Relaxed structures: CaCd2As2

In CaCd2As2, every Cd atom was replaced by Be, Mg or Zn. Each began in the structure of CaCd2As2, and the atoms and the lattice relaxed within its symmetry.

CaZn2As2 (P-3m1), relaxed in LDA (GPAW):
{"group": "P-3m1", "cell": {"a": 4.071, "c": 6.818}, "sites": [["As", "2d", "1/3", "2/3", 0.2572], ["Ca", "1a", 0, 0, 0], ["Zn", "2d", "1/3", "2/3", 0.6312]]}

CaZn2As2 (P-3m1), held on the lattice of CaCd2As2, relaxed in PBEsol (VASP):
{"group": "P-3m1", "cell": {"a": 4.378, "c": 7.082}, "sites": [["As", "2d", "1/3", "2/3", 0.2642], ["Ca", "1a", 0, 0, 0], ["Zn", "2d", "1/3", "2/3", 0.6325]]}

CaZn2As2 (P-3m1), held on the lattice of CaCd2As2, relaxed in LDA (GPAW):
{"group": "P-3m1", "cell": {"a": 4.316, "c": 6.983}, "sites": [["As", "2d", "1/3", "2/3", 0.2643], ["Ca", "1a", 0, 0, 0], ["Zn", "2d", "1/3", "2/3", 0.6334]]}
